Relaxed structures: V2N

Shear strain was applied to V2N between [110] and [001]. The strain is the decrease of the right angle between them, in hundredths of a radian. Only the atoms relaxed in the strained cells.

V2N (I41/amd), +1.12% shear strain between [110] and [001], relaxed in PBEsol (Quantum ESPRESSO):
{"group": "C2/c", "cell": {"a": 5.608, "b": 5.608, "c": 4.839, "beta": 124.77}, "sites": [["N", "4e", 0, 0.1254, 0.75], ["V", "8f", 0.2428, 0.1246, 0.235]]}

V2N (I41/amd), +2.25% shear strain between [110] and [001], relaxed in PBEsol (Quantum ESPRESSO):
{"group": "C2/c", "cell": {"a": 5.609, "b": 5.608, "c": 4.813, "beta": 124.34}, "sites": [["N", "4e", 0, 0.1257, 0.75], ["V", "8f", 0.2432, 0.1243, 0.235]]}

V2N (I41/amd), +3.38% shear strain between [110] and [001], relaxed in PBEsol (Quantum ESPRESSO):
{"group": "C2/c", "cell": {"a": 5.609, "b": 5.608, "c": 4.787, "beta": 123.9}, "sites": [["N", "4e", 0, 0.126, 0.75], ["V", "8f", 0.2435, 0.1239, 0.235]]}
